Orthorhombic ZrNb3C4 from first principles

This crystal was derived from ZrTa3C4 (Pmmm; itself made from TaC by substitution) by replacing Ta by Nb.

We optimised the atoms and lattice with plane-wave r2SCAN in VASP, keeping the symmetry. For comparison we relaxed it with PBEsol (VASP) and the machine-learned potential PET-MAD-S 1.6.

Computing times, on virtual CPUs of a shared Intel Xeon server
Method | k-points | One run
r2SCAN (VASP) | 12×9×6 | not given
r2SCAN (GPAW) | 12×9×6 | 3 min on 8 CPUs
PBEsol (VASP) | 12×9×6 | not given
MS2 (VASP) | 12×9×6 | not given
PET-MAD-S 1.6 | n/a | under 1 s on 1 CPU
One run is the wall time to compute the 8-atom cell from scratch, at fixed geometry with those k-points, plus any analysis of its bands, orbitals and charges, which differs between methods.

The formation energy's elemental references include diamond-cubic C. The density of states is a broadened average over interpolated bands, and can be 20% or more from the value at the Fermi level itself.

The crystal is orthorhombic (Pmmm). Its primitive cell in POSCAR format:
ZrNb3C4
1.0
3.204 0 0
0 4.5307 0
0 0 6.4224
C Zr Nb
4 1 3
Direct
0 0.5 0.7568
0.5 0 0
0 0.5 0.2432
0.5 0 0.5
0.5 0.5 0.5
0 0 0.2457
0 0 0.7543
0.5 0.5 0

At 0 K, PET-MAD-S 1.6 finds no imaginary vibration in a supercell of 32 atoms.

Method | Formation energy (eV/atom) | Volume per atom (Å³) | Bulk modulus (GPa) | Density of states at E_F (states/eV per atom)
r2SCAN | −0.798 | 11.65 | n/a | 0.34
PBEsol | −0.719 | 11.39 | n/a | 0.36
PET-MAD-S 1.6 | −0.783 | 11.66 | 270 | n/a

It has no band gap in r2SCAN, and the states at the Fermi level are mainly Nb d.